Relaxed structures from a DFT study of Zn on In's site in InAs (F-43m)

They can include metastable forms, forms that only their symmetry keeps from distorting, and reference structures, such as a clean host or a free molecule. Many lattices were held, and may come from another functional.

A supercell with the defect (32 As, 31 In and 1 Zn atoms, charge -1), relaxed in r2SCAN:
64
Lattice="0 12.2627 0 -12.2627 0 0 0 0 12.2627" pbc="T T T"
In -6.132 0 0
In -9.24 3.024 0.03
In -6.132 6.129 0.001
In -0.001 6.131 0
In -3.026 9.237 0.029
Zn -12.261 12.254 0.006
As -10.822 1.44 1.44
As -1.441 10.821 1.442
As -4.587 1.532 1.529
As -7.674 4.589 1.525
As -1.53 4.589 1.53
As -10.731 7.676 1.53
As -4.588 7.675 1.525
As -7.674 10.733 1.53
In -9.238 0.028 3.026
In -12.235 3.023 3.025
In -0.029 9.237 3.026
In -3.026 12.234 3.025
In -6.132 3.059 3.06
In -9.204 6.131 3.06
In -3.06 6.13 3.06
In -6.132 9.203 3.06
As -7.673 1.526 4.588
As -1.53 1.532 4.587
As -10.736 4.589 4.587
As -4.596 4.598 4.596
As -7.665 7.668 4.596
As -1.524 7.675 4.588
As -10.731 10.733 4.587
As -4.587 10.738 4.587
In -6.132 -0.001 6.133
In -0.001 0 6.132
In -9.204 3.059 6.132
In -3.061 3.059 6.132
In -6.133 6.131 6.132
In -0.001 6.129 6.133
In -9.204 9.203 6.132
In -3.06 9.203 6.132
As -10.731 1.532 7.674
As -4.587 1.526 7.674
As -7.665 4.598 7.665
As -1.525 4.588 7.675
As -10.737 7.675 7.673
As -4.596 7.667 7.665
As -7.674 10.738 7.674
As -1.53 10.733 7.674
In -3.024 0.029 9.24
In -0.03 3.022 9.241
In -6.133 3.059 9.204
In -9.204 6.13 9.204
In -3.061 6.131 9.203
In -12.235 9.237 9.239
In -6.132 9.203 9.204
In -9.239 12.234 9.239
As -7.674 1.532 10.731
As -10.731 4.589 10.731
As -4.587 4.588 10.736
As -7.673 7.675 10.736
As -1.53 7.676 10.731
As -4.587 10.733 10.731
As -1.436 1.437 10.825
As -10.82 10.822 10.822
In -3.024 3.023 12.234
In -9.238 9.236 12.235

A supercell with the defect (108 As, 107 In and 1 Zn atoms, charge -1), relaxed in r2SCAN:
216
Lattice="0 18.3941 0 -18.3941 0 0 0 0 18.3941" pbc="T T T"
In -12.278 0 0
In -6.116 0 0
Zn 0 0 0
In -15.375 3.019 0.031
In -9.197 3.062 0
In -12.273 6.121 0.003
In 0 6.117 0
In -15.332 9.197 0
In -9.197 9.197 0
In -3.062 9.197 0
In -6.121 12.274 0.003
In 0 12.278 0
In -9.197 15.332 0
In -3.019 15.375 0.031
As -16.958 1.436 1.437
As -1.437 16.957 1.437
As -10.734 1.531 1.532
As -4.582 1.53 1.53
As -13.812 4.582 1.525
As -7.661 4.595 1.532
As -1.53 4.582 1.53
As -16.863 7.66 1.532
As -10.734 7.66 1.531
As -4.595 7.661 1.532
As -13.799 10.733 1.532
As -7.661 10.733 1.531
As -1.532 10.734 1.532
As -16.864 13.812 1.53
As -10.733 13.799 1.532
As -4.582 13.812 1.525
As -13.812 16.864 1.53
As -7.66 16.863 1.532
In -15.375 0.031 3.019
In -18.363 3.019 3.019
In -0.031 15.375 3.019
In -3.019 18.363 3.019
In -9.197 0 3.062
In -12.272 3.064 3.064
In -6.119 3.056 3.056
In -15.33 6.123 3.064
In -9.196 6.129 3.062
In -3.056 6.12 3.056
In -12.266 9.198 3.062
In -6.128 9.197 3.062
In 0 9.197 3.062
In -15.338 12.275 3.056
In -9.197 12.266 3.062
In -3.064 12.272 3.064
In -12.275 15.338 3.056
In -6.122 15.33 3.064
As -13.812 1.525 4.582
As -7.661 1.532 4.595
As -1.53 1.53 4.582
As -16.869 4.582 4.582
As -10.732 4.596 4.596
As -4.596 4.595 4.596
As -13.798 7.662 4.596
As -7.663 7.663 4.597
As -1.532 7.661 4.595
As -16.862 10.733 4.595
As -10.731 10.731 4.597
As -4.596 10.731 4.596
As -13.799 13.798 4.596
As -7.663 13.798 4.596
As -1.525 13.812 4.582
As -16.864 16.864 4.582
As -10.733 16.862 4.595
As -4.582 16.869 4.582
In -12.273 0.004 6.121
In 0 0 6.116
In -15.33 3.064 6.122
In -9.196 3.063 6.128
In -3.056 3.056 6.119
In -18.391 6.121 6.121
In -12.264 6.13 6.129
In -6.128 6.128 6.128
In -15.331 9.198 6.128
In -9.197 9.197 6.129
In -3.062 9.197 6.128
In -12.266 12.267 6.128
In -6.129 12.265 6.129
In -0.003 12.274 6.121
In -15.338 15.338 6.119
In -9.197 15.332 6.128
In -3.064 15.33 6.122
In -6.121 18.391 6.121
As -16.863 1.531 7.66
As -10.734 1.53 7.661
As -4.595 1.532 7.661
As -13.798 4.596 7.663
As -7.663 4.597 7.664
As -1.532 4.595 7.661
As -16.864 7.66 7.661
As -10.731 7.663 7.664
As -4.597 7.663 7.664
As -13.797 10.731 7.664
As -7.664 10.73 7.664
As -1.531 10.733 7.661
As -16.862 13.799 7.661
As -10.731 13.797 7.664
As -4.596 13.798 7.663
As -13.799 16.862 7.661
As -7.661 16.864 7.661
As -1.532 16.863 7.66
In -15.332 0 9.197
In -9.197 0 9.197
In -3.062 0 9.197
In -12.266 3.063 9.197
In -6.128 3.063 9.196
In 0 3.062 9.197
In -15.331 6.129 9.197
In -9.197 6.129 9.197
In -3.062 6.129 9.196
In -12.265 9.197 9.197
In -6.129 9.197 9.197
In 0 9.197 9.197
In -15.331 12.266 9.196
In -9.197 12.265 9.197
In -3.062 12.266 9.197
In -12.266 15.332 9.196
In -6.128 15.332 9.197
In 0 15.332 9.197
As -13.799 1.532 10.733
As -7.661 1.53 10.734
As -1.532 1.531 10.734
As -16.862 4.595 10.733
As -10.731 4.597 10.731
As -4.596 4.596 10.732
As -13.797 7.663 10.731
As -7.664 7.663 10.731
As -1.531 7.66 10.734
As -16.864 10.733 10.734
As -10.731 10.73 10.731
As -4.597 10.731 10.731
As -13.798 13.798 10.732
As -7.663 13.797 10.731
As -1.532 13.799 10.733
As -16.863 16.863 10.734
As -10.734 16.864 10.734
As -4.595 16.862 10.733
In -6.121 0.004 12.273
In 0 0 12.278
In -15.338 3.056 12.274
In -9.197 3.063 12.266
In -3.064 3.064 12.272
In -12.266 6.128 12.266
In -6.129 6.13 12.264
In -0.003 6.121 12.273
In -15.331 9.197 12.266
In -9.197 9.197 12.265
In -3.062 9.198 12.266
In -18.391 12.274 12.273
In -12.264 12.265 12.264
In -6.128 12.267 12.266
In -15.33 15.33 12.272
In -9.196 15.332 12.266
In -3.056 15.338 12.274
In -12.273 18.391 12.273
As -16.864 1.53 13.812
As -10.733 1.532 13.799
As -4.582 1.525 13.812
As -13.799 4.595 13.799
As -7.663 4.596 13.798
As -1.525 4.582 13.812
As -16.862 7.661 13.799
As -10.731 7.663 13.798
As -4.596 7.662 13.798
As -13.798 10.731 13.798
As -7.663 10.731 13.798
As -1.532 10.733 13.799
As -16.869 13.812 13.812
As -10.732 13.798 13.798
As -4.596 13.798 13.799
As -13.812 16.869 13.812
As -7.661 16.862 13.799
As -1.53 16.864 13.812
In -9.197 0 15.332
In -12.275 3.056 15.338
In -6.122 3.064 15.33
In -15.338 6.12 15.338
In -9.197 6.129 15.331
In -3.064 6.123 15.33
In -12.266 9.197 15.331
In -6.128 9.198 15.331
In 0 9.197 15.332
In -15.33 12.272 15.33
In -9.196 12.266 15.331
In -3.056 12.275 15.338
In -12.272 15.33 15.33
In -6.119 15.338 15.338
In -3.019 0.031 15.375
In -0.031 3.019 15.375
In -18.363 15.375 15.375
In -15.375 18.363 15.375
As -13.812 1.53 16.864
As -7.66 1.531 16.863
As -16.864 4.582 16.864
As -10.733 4.595 16.862
As -4.582 4.582 16.869
As -13.799 7.661 16.862
As -7.661 7.66 16.864
As -1.532 7.66 16.863
As -16.863 10.734 16.863
As -10.734 10.733 16.864
As -4.595 10.733 16.862
As -13.812 13.812 16.869
As -7.661 13.799 16.862
As -1.53 13.812 16.864
As -10.734 16.863 16.863
As -4.582 16.864 16.864
As -1.437 1.436 16.958
As -16.958 16.957 16.958
In -3.019 3.019 18.363
In -6.121 6.121 18.391
In -12.273 12.274 18.391
In -15.375 15.375 18.363

A supercell with the defect (32 As, 31 In and 1 Zn atoms, charge -1), relaxed in HSE06 with r2SCAN's correction to the forces for the k-mesh:
64
Lattice="0 12.2189 0 -12.2189 0 0 0 0 12.2189" pbc="T T T"
In -6.11 -0.001 0
In -9.201 3.018 0.03
In -6.109 6.108 0
In -0.001 6.108 0.001
In -3.02 9.199 0.031
Zn 0 12.213 0.002
As -10.77 1.448 1.446
As -1.449 10.769 1.449
As -4.571 1.526 1.524
As -7.644 4.575 1.521
As -1.525 4.572 1.525
As -10.693 7.648 1.525
As -4.575 7.644 1.522
As -7.646 10.694 1.525
In -9.201 0.029 3.018
In -12.19 3.016 3.018
In -6.109 3.048 3.049
In -9.171 6.11 3.049
In -3.049 6.107 3.049
In -6.112 9.169 3.05
In -0.031 9.199 3.02
In -3.019 12.189 3.019
As -7.644 1.522 4.573
As -1.525 1.526 4.571
As -10.697 4.574 4.573
As -4.58 4.581 4.58
As -7.639 7.64 4.581
As -1.521 7.644 4.575
As -10.693 10.694 4.571
As -4.574 10.697 4.574
In -6.109 0 6.11
In -0.001 -0.001 6.11
In -9.171 3.048 6.111
In -3.049 3.048 6.109
In -6.111 6.11 6.11
In 0 6.108 6.11
In -9.172 9.171 6.11
In -3.049 9.17 6.111
As -10.693 1.526 7.646
As -4.573 1.522 7.644
As -7.638 4.581 7.637
As -1.52 4.575 7.644
As -10.697 7.646 7.645
As -4.58 7.639 7.638
As -7.644 10.699 7.644
As -1.525 10.694 7.647
In -3.018 0.029 9.202
In -6.111 3.049 9.17
In -0.029 3.017 9.202
In -9.171 6.108 9.171
In -3.049 6.11 9.17
In -12.191 9.2 9.203
In -6.109 9.17 9.171
In -9.201 12.191 9.202
As -7.646 1.527 10.693
As -10.692 4.573 10.693
As -4.572 4.574 10.696
As -7.643 7.645 10.697
As -1.525 7.647 10.694
As -4.57 10.694 10.693
As -1.445 1.447 10.772
As -10.769 10.771 10.77
In -3.017 3.016 12.19
In -9.2 9.2 12.19

A supercell with the defect (32 As, 31 In and 1 Zn atoms, charge -1), relaxed in PBEsol with r2SCAN's correction to the forces for the k-mesh:
64
Lattice="0 12.2452 0 -12.2452 0 0 0 0 12.2452" pbc="T T T"
In -9.227 3.018 0.034
In -6.124 6.123 0
In 0 6.121 0.002
In -3.019 9.226 0.033
In -6.123 12.243 -0.001
As -10.814 1.43 1.432
As -1.427 10.817 1.428
As -4.579 1.528 1.527
As -7.663 4.582 1.523
As -1.528 4.58 1.528
As -10.715 7.666 1.529
As -4.581 7.665 1.523
As -7.664 10.717 1.528
In -9.226 0.029 3.02
In -12.216 3.017 3.02
In -0.031 9.226 3.019
In -3.018 12.214 3.018
In -6.122 3.054 3.055
In -9.19 6.123 3.057
In -3.056 6.121 3.055
In -6.124 9.19 3.057
As -7.664 1.524 4.58
As -1.528 1.528 4.58
As -10.722 4.581 4.58
As -4.589 4.59 4.59
As -7.655 7.656 4.592
As -1.522 7.665 4.579
As -10.716 10.717 4.579
As -4.58 10.724 4.579
In -6.122 0.001 6.123
In 0.001 -0.001 6.123
In -9.193 3.053 6.124
In -3.055 3.055 6.123
In -6.122 6.121 6.124
In 0 6.123 6.121
In -9.192 9.19 6.125
In -3.055 9.19 6.123
As -10.717 1.528 7.666
As -4.58 1.524 7.664
As -7.656 4.59 7.654
As -1.522 4.583 7.663
As -10.723 7.664 7.665
As -4.588 7.656 7.654
As -7.663 10.724 7.664
As -1.527 10.718 7.664
In -3.019 0.03 9.226
In -0.033 3.018 9.227
In -6.125 3.054 9.191
In -9.192 6.12 9.192
In -3.056 6.122 9.191
In -12.218 9.225 9.228
In -6.122 9.189 9.19
In -9.226 12.214 9.227
As -7.665 1.529 10.718
As -10.717 4.579 10.718
As -4.581 4.582 10.722
As -7.664 7.665 10.721
As -1.528 7.665 10.718
As -4.578 10.716 10.716
As -1.431 1.43 10.814
As -10.813 10.813 10.813
Zn -12.242 0 12.243
In -3.019 3.018 12.215
In -9.227 9.225 12.216
